Relaxed structures: Na3LuCl6

One point defect at a time was put into Na3LuCl6: Lu-on-Na antisite (site 1 of 2); Cl interstitial. The perfect cell has 30 atoms. Its lattice was held, and the atoms relaxed.

Na3LuCl6 (R-3), relaxed in r2SCAN (VASP):
{"group": "R-3", "cell": {"a": 6.968, "c": 18.373}, "sites": [["Cl", "18f", 0.0234, 0.7155, 0.5849], ["Lu", "3b", 0, 0, 0.5], ["Na", "3a", 0, 0, 0], ["Na", "6c", 0, 0, 0.3006]]}

A neutral Lu-on-Na antisite (site 1 of 2) in Na3LuCl6 (R-3), 30-atom cell, spin-polarized, relaxed in r2SCAN (VASP):
{"group": "P-3", "cell": {"a": 6.968, "c": 18.373}, "sites": [["Cl", "6g", 0.02, 0.3063, 0.5852], ["Cl", "6g", 0.02, 0.3776, 0.249], ["Cl", "6g", 0.0551, 0.7067, 0.0782], ["Lu", "1a", 0, 0, 0], ["Lu", "1b", 0, 0, 0.5], ["Lu", "2d", "1/3", "2/3", 0.167], ["Na", "2c", 0, 0, 0.301], ["Na", "2d", "1/3", "2/3", 0.3623], ["Na", "2d", "1/3", "2/3", 0.6657], ["Na", "2d", "1/3", "2/3", 0.9661]]}

A neutral Lu-on-Na antisite (site 1 of 2) in Na3LuCl6 (R-3), 30-atom cell, spin-polarized, relaxed in PBEsol (GPAW):
{"group": "P-3", "cell": {"a": 7.0, "c": 18.123}, "sites": [["Cl", "6g", 0.0207, 0.3031, 0.5861], ["Cl", "6g", 0.0226, 0.3818, 0.2467], ["Cl", "6g", 0.0603, 0.715, 0.0767], ["Lu", "1a", 0, 0, 0], ["Lu", "1b", 0, 0, 0.5], ["Lu", "2d", "1/3", "2/3", 0.1646], ["Na", "2c", 0, 0, 0.298], ["Na", "2d", "1/3", "2/3", 0.3627], ["Na", "2d", "1/3", "2/3", 0.6671], ["Na", "2d", "1/3", "2/3", 0.9612]]}

A neutral Cl interstitial in Na3LuCl6 (R-3), 30-atom cell, spin-polarized, relaxed in r2SCAN (VASP):
31
Lattice="-6.9683 0 0 -3.4841 -6.0347 0 0 0 18.373" pbc="T T T"
Na -7.034 -3.941 0.648
Cl -4.468 -3.932 1.685
Cl -1.345 -1.675 1.655
Cl -4.847 -0.117 1.705
Lu -3.537 -1.909 3.004
Na -3.539 -5.995 3.545
Cl -2.328 -3.682 4.472
Cl -5.528 -2.075 4.674
Cl -2.536 -0.211 4.721
Na -6.936 -3.987 5.967
Na -3.447 -2.366 6.718
Cl -9.121 -5.411 7.042
Cl -7.901 -2.121 7.946
Cl -5.034 -4.39 7.989
Cl -4.355 -0.746 8.772
Lu -6.981 -0.112 9.288
Na -6.978 -4.077 9.867
Cl -2.548 -4.245 10.785
Cl -2.013 -0.041 10.995
Cl -6.167 -1.837 11.152
Na -3.581 -2.006 12.138
Na -3.557 -5.998 13.025
Cl -7.948 -5.974 14.001
Cl -4.836 -3.769 14.041
Cl -1.406 -2.188 14.043
Lu -7.055 -3.967 15.365
Na -3.565 -1.955 15.851
Cl -5.999 -5.713 16.99
Cl -9.089 -4.003 16.999
Cl -6.066 -2.159 16.972
Na -3.56 -5.956 18.218

A neutral Cl interstitial in Na3LuCl6 (R-3), 30-atom cell, spin-polarized, relaxed in PBEsol (GPAW):
31
Lattice="-6.9996 0 0 -3.4998 -6.0618 0 0 0 18.1229" pbc="T T T"
Na -7.059 -3.945 0.679
Cl -1.356 -1.661 1.628
Cl -4.453 -3.945 1.66
Cl -4.858 -0.152 1.679
Lu -3.538 -1.925 2.956
Na -3.534 -6.041 3.545
Cl -2.317 -3.693 4.397
Cl -5.506 -2.104 4.62
Cl -2.551 -0.247 4.667
Na -6.959 -4.02 5.876
Na -3.444 -2.387 6.664
Cl -9.199 -5.401 6.927
Cl -7.918 -2.13 7.832
Cl -5.063 -4.426 7.885
Cl -4.434 -0.738 8.677
Lu -7.019 -0.111 9.138
Na -7.024 -4.092 9.773
Cl -2.586 -4.288 10.635
Cl -2.016 -0.064 10.821
Cl -6.214 -1.815 11.007
Na -3.605 -2.026 11.917
Na -3.591 -6.015 12.884
Cl -7.964 -5.98 13.796
Cl -4.882 -3.762 13.832
Cl -1.424 -2.222 13.838
Lu -7.086 -3.977 15.141
Na -3.58 -1.954 15.652
Cl -6.104 -2.177 16.73
Cl -6.034 -5.706 16.757
Cl -9.101 -4.012 16.77
Na -3.574 -5.972 17.935
